Crystal record: NaSn2 (Fmmm)

This crystal was built from NaIn2 (Fmmm; itself made from In by substitution) by replacing In by Sn, then relaxing it anew from a structure of space group Fmmm.

We optimised the atoms and lattice with plane-wave PBEsol in Quantum ESPRESSO, keeping the symmetry.

Computing times, on virtual CPUs of a shared server
Method | k-points | One run
PBEsol (Quantum ESPRESSO) | 11×11×11 | 1.8 min on 6 CPUs
LAK (VASP) | 11×11×11 | not given
One run is the wall time to compute the 3-atom cell from scratch, at fixed geometry with those k-points, plus any analysis of its bands, orbitals and charges, which differs between methods.

The density of states is a broadened average over interpolated bands, and can be 20% or more from the value at the Fermi level itself. The Fermi velocity is from interpolated bands, which at times puts it 10 to 20% too low.

The crystal is orthorhombic (Fmmm). Its primitive cell in POSCAR format:
NaSn2
1.0
2.3298 2.6038 0
-2.3298 2.6038 0
2.3298 0 6.6743
Na Sn
1 2
Direct
0 0 0
0.3235 0.6765 0.353
0.6765 0.3235 0.647

Property | PBEsol
Formation energy (eV/atom) | −0.130
Volume per atom (Å³) | 26.99
Density of states at E_F (states/eV per atom) | 0.43
Mean Fermi velocity (10⁵ m/s) | 9.3

It has no band gap in PBEsol, and the states at the Fermi level are mainly Sn p. Local-orbital PBE in the program SIESTA disagrees on the volume per atom, giving 29.02 Å³. The machine-learned potential SevenNet-0 has no result, as it relaxes the crystal to another structure.

A sample of this composition has been made, with a cell that fits C2/m (Dubois et al., 2005).

At 0 K, local-orbital PBE in the program SIESTA finds no imaginary vibration at the zone centre.